Relaxed structures: Mo4S5SeTe2

In Mo4S5SeTe2 at 2 GPa, every Mo atom was replaced by Zr, Hf or Re. Each began in the structure of Mo4S5SeTe2, and the atoms and the lattice relaxed at 2 GPa within its symmetry.

Mo4S5SeTe2 (P3m1), at 2 GPa, relaxed in r2SCAN+D3(BJ) (VASP):
{"group": "P3m1", "cell": {"a": 3.255, "c": 24.992}, "sites": [["Mo", "1b", "1/3", "2/3", 0.3892], ["Mo", "1b", "1/3", "2/3", 0.8684], ["Mo", "1c", "2/3", "1/3", 0.1294], ["Mo", "1c", "2/3", "1/3", 0.6224], ["S", "1b", "1/3", "2/3", 0.1891], ["S", "1b", "1/3", "2/3", 0.5622], ["S", "1c", "2/3", "1/3", 0.4485], ["S", "1c", "2/3", "1/3", 0.8076], ["S", "1c", "2/3", "1/3", 0.9292], ["Se", "1b", "1/3", "2/3", 0.6896], ["Te", "1b", "1/3", "2/3", 0.0523], ["Te", "1c", "2/3", "1/3", 0.312]]}

Mo4S5SeTe2 (P3m1), at 2 GPa, relaxed in rev-vdW-DF2 (CP2K):
{"group": "P3m1", "cell": {"a": 3.273, "c": 25.061}, "sites": [["Mo", "1b", "1/3", "2/3", 0.3904], ["Mo", "1b", "1/3", "2/3", 0.8679], ["Mo", "1c", "2/3", "1/3", 0.1299], ["Mo", "1c", "2/3", "1/3", 0.6221], ["S", "1b", "1/3", "2/3", 0.1896], ["S", "1b", "1/3", "2/3", 0.5616], ["S", "1c", "2/3", "1/3", 0.4497], ["S", "1c", "2/3", "1/3", 0.8067], ["S", "1c", "2/3", "1/3", 0.9289], ["Se", "1b", "1/3", "2/3", 0.6901], ["Te", "1b", "1/3", "2/3", 0.0514], ["Te", "1c", "2/3", "1/3", 0.3118]]}

Zr4S5SeTe2 (P3m1), at 2 GPa, relaxed in r2SCAN+D3(BJ) (VASP):
{"group": "P3m1", "cell": {"a": 3.632, "c": 24.842}, "sites": [["S", "1b", "1/3", "2/3", 0.1888], ["S", "1b", "1/3", "2/3", 0.5616], ["S", "1c", "2/3", "1/3", 0.4489], ["S", "1c", "2/3", "1/3", 0.8057], ["S", "1c", "2/3", "1/3", 0.9292], ["Se", "1b", "1/3", "2/3", 0.6907], ["Te", "1b", "1/3", "2/3", 0.0508], ["Te", "1c", "2/3", "1/3", 0.3112], ["Zr", "1b", "1/3", "2/3", 0.3923], ["Zr", "1b", "1/3", "2/3", 0.8672], ["Zr", "1c", "2/3", "1/3", 0.1319], ["Zr", "1c", "2/3", "1/3", 0.6217]]}

Zr4S5SeTe2 (P3m1), at 2 GPa, relaxed in PBE+D3(BJ) (VASP):
{"group": "P3m1", "cell": {"a": 3.593, "c": 24.204}, "sites": [["S", "1b", "1/3", "2/3", 0.1909], ["S", "1b", "1/3", "2/3", 0.5601], ["S", "1c", "2/3", "1/3", 0.4522], ["S", "1c", "2/3", "1/3", 0.8032], ["S", "1c", "2/3", "1/3", 0.9305], ["Se", "1b", "1/3", "2/3", 0.6933], ["Te", "1b", "1/3", "2/3", 0.0474], ["Te", "1c", "2/3", "1/3", 0.3089], ["Zr", "1b", "1/3", "2/3", 0.3937], ["Zr", "1b", "1/3", "2/3", 0.8662], ["Zr", "1c", "2/3", "1/3", 0.1319], ["Zr", "1c", "2/3", "1/3", 0.6218]]}

Zr4S5SeTe2 (P3m1), at 2 GPa, relaxed in rev-vdW-DF2 (CP2K):
{"group": "P3m1", "cell": {"a": 3.616, "c": 24.73}, "sites": [["S", "1b", "1/3", "2/3", 0.1896], ["S", "1b", "1/3", "2/3", 0.561], ["S", "1c", "2/3", "1/3", 0.4523], ["S", "1c", "2/3", "1/3", 0.8034], ["S", "1c", "2/3", "1/3", 0.9283], ["Se", "1b", "1/3", "2/3", 0.6919], ["Te", "1b", "1/3", "2/3", 0.0482], ["Te", "1c", "2/3", "1/3", 0.3113], ["Zr", "1b", "1/3", "2/3", 0.3952], ["Zr", "1b", "1/3", "2/3", 0.8653], ["Zr", "1c", "2/3", "1/3", 0.1318], ["Zr", "1c", "2/3", "1/3", 0.6216]]}

Hf4S5SeTe2 (P3m1), at 2 GPa, relaxed in r2SCAN+D3(BJ) (VASP):
{"group": "P3m1", "cell": {"a": 3.583, "c": 24.976}, "sites": [["Hf", "1b", "1/3", "2/3", 0.3923], ["Hf", "1b", "1/3", "2/3", 0.867], ["Hf", "1c", "2/3", "1/3", 0.1319], ["Hf", "1c", "2/3", "1/3", 0.6215], ["S", "1b", "1/3", "2/3", 0.1886], ["S", "1b", "1/3", "2/3", 0.5618], ["S", "1c", "2/3", "1/3", 0.4486], ["S", "1c", "2/3", "1/3", 0.8062], ["S", "1c", "2/3", "1/3", 0.9285], ["Se", "1b", "1/3", "2/3", 0.6895], ["Te", "1b", "1/3", "2/3", 0.0518], ["Te", "1c", "2/3", "1/3", 0.3121]]}

Hf4S5SeTe2 (P3m1), at 2 GPa, relaxed in PBE+D3(BJ) (VASP):
{"group": "P3m1", "cell": {"a": 3.543, "c": 24.6}, "sites": [["Hf", "1b", "1/3", "2/3", 0.3938], ["Hf", "1b", "1/3", "2/3", 0.8663], ["Hf", "1c", "2/3", "1/3", 0.1321], ["Hf", "1c", "2/3", "1/3", 0.6214], ["S", "1b", "1/3", "2/3", 0.1907], ["S", "1b", "1/3", "2/3", 0.5602], ["S", "1c", "2/3", "1/3", 0.4517], ["S", "1c", "2/3", "1/3", 0.8041], ["S", "1c", "2/3", "1/3", 0.9297], ["Se", "1b", "1/3", "2/3", 0.6915], ["Te", "1b", "1/3", "2/3", 0.0485], ["Te", "1c", "2/3", "1/3", 0.3101]]}

Hf4S5SeTe2 (P3m1), at 2 GPa, relaxed in rev-vdW-DF2 (CP2K):
{"group": "P3m1", "cell": {"a": 3.573, "c": 24.719}, "sites": [["Hf", "1b", "1/3", "2/3", 0.3956], ["Hf", "1b", "1/3", "2/3", 0.8651], ["Hf", "1c", "2/3", "1/3", 0.132], ["Hf", "1c", "2/3", "1/3", 0.6211], ["S", "1b", "1/3", "2/3", 0.19], ["S", "1b", "1/3", "2/3", 0.5604], ["S", "1c", "2/3", "1/3", 0.4528], ["S", "1c", "2/3", "1/3", 0.8033], ["S", "1c", "2/3", "1/3", 0.928], ["Se", "1b", "1/3", "2/3", 0.6907], ["Te", "1b", "1/3", "2/3", 0.0488], ["Te", "1c", "2/3", "1/3", 0.3122]]}

Re4S5SeTe2 (P3m1), at 2 GPa, relaxed in r2SCAN+D3(BJ) (VASP) (doubtful):
{"group": "P3m1", "cell": {"a": 3.227, "c": 25.006}, "sites": [["Re", "1b", "1/3", "2/3", 0.3928], ["Re", "1b", "1/3", "2/3", 0.8661], ["Re", "1c", "2/3", "1/3", 0.1302], ["Re", "1c", "2/3", "1/3", 0.6239], ["S", "1b", "1/3", "2/3", 0.1872], ["S", "1b", "1/3", "2/3", 0.5658], ["S", "1c", "2/3", "1/3", 0.4501], ["S", "1c", "2/3", "1/3", 0.8062], ["S", "1c", "2/3", "1/3", 0.9252], ["Se", "1b", "1/3", "2/3", 0.6931], ["Te", "1b", "1/3", "2/3", 0.0483], ["Te", "1c", "2/3", "1/3", 0.3112]]}

Re4S5SeTe2 (P3m1), at 2 GPa, relaxed in PBE+D3(BJ) (VASP):
{"group": "P3m1", "cell": {"a": 3.173, "c": 24.864}, "sites": [["Re", "1b", "1/3", "2/3", 0.3926], ["Re", "1b", "1/3", "2/3", 0.8668], ["Re", "1c", "2/3", "1/3", 0.1299], ["Re", "1c", "2/3", "1/3", 0.6237], ["S", "1b", "1/3", "2/3", 0.1889], ["S", "1b", "1/3", "2/3", 0.564], ["S", "1c", "2/3", "1/3", 0.4517], ["S", "1c", "2/3", "1/3", 0.8041], ["S", "1c", "2/3", "1/3", 0.9282], ["Se", "1b", "1/3", "2/3", 0.6965], ["Te", "1b", "1/3", "2/3", 0.0454], ["Te", "1c", "2/3", "1/3", 0.3081]]}

Re4S5SeTe2 (P3m1), at 2 GPa, relaxed in rev-vdW-DF2 (CP2K):
{"group": "P3m1", "cell": {"a": 3.227, "c": 25.249}, "sites": [["Re", "1b", "1/3", "2/3", 0.3943], ["Re", "1b", "1/3", "2/3", 0.8658], ["Re", "1c", "2/3", "1/3", 0.1307], ["Re", "1c", "2/3", "1/3", 0.623], ["S", "1b", "1/3", "2/3", 0.1877], ["S", "1b", "1/3", "2/3", 0.565], ["S", "1c", "2/3", "1/3", 0.4515], ["S", "1c", "2/3", "1/3", 0.8054], ["S", "1c", "2/3", "1/3", 0.9253], ["Se", "1b", "1/3", "2/3", 0.6938], ["Te", "1b", "1/3", "2/3", 0.0469], ["Te", "1c", "2/3", "1/3", 0.3107]]}
